Crystal record: HfZrSi2S2 (Imma)

HfZrSi2S2 was modelled from ZrSiS (P4/nmm) by replacing 50% of the Zr by Hf in an ordered pattern.

The geometry is from PBE (our DFT code, 420 eV cutoff) under symmetry constraints. Values from the machine-learned potential PET-OMat-S+D3(BJ) follow a separate relaxation.

Computing times, on virtual CPUs of a shared Intel Xeon (Granite Rapids) server
Method | k-points | One run
PBE (our DFT code) | 5×5×5 | 61 s on 1 CPU
r2SCAN (VASP) | 5×5×5 | not given
HSE06 (VASP) | 3×3×3 | not given
PET-OMat-S+D3(BJ) | n/a | under 1 s on 1 CPU
One run is the wall time to compute the 12-atom cell from scratch, at fixed geometry with those k-points, plus any analysis of its bands, orbitals and charges, which differs between methods.

The formation energy's elemental references include the S8 molecule.

data_HfZrSi2S2
_symmetry_space_group_name_H-M 'Imma'
_symmetry_Int_Tables_number 74
_cell_length_a 5.001
_cell_length_b 5.002
_cell_length_c 16.274
_cell_angle_alpha 90
_cell_angle_beta 90
_cell_angle_gamma 90
loop_
_atom_site_label
_atom_site_fract_x
_atom_site_fract_y
_atom_site_fract_z
Si1 0.25 0.0003 0.75
S1 0 0.25 0.4401
S2 0 0.75 0.0609
Hf1 0 0.25 0.6163
Zr1 0 0.25 0.1162

At 0 K, PBE finds no imaginary vibration at the zone centre.

Formation energy (eV/atom): PBE gives −1.179, PET-OMat-S+D3(BJ) gives −1.360
Volume per atom (Å³): PBE gives 16.96, PET-OMat-S+D3(BJ) gives 16.35
Bulk modulus (GPa): PBE gives 128, PET-OMat-S+D3(BJ) gives 134

It has no band gap in PBE.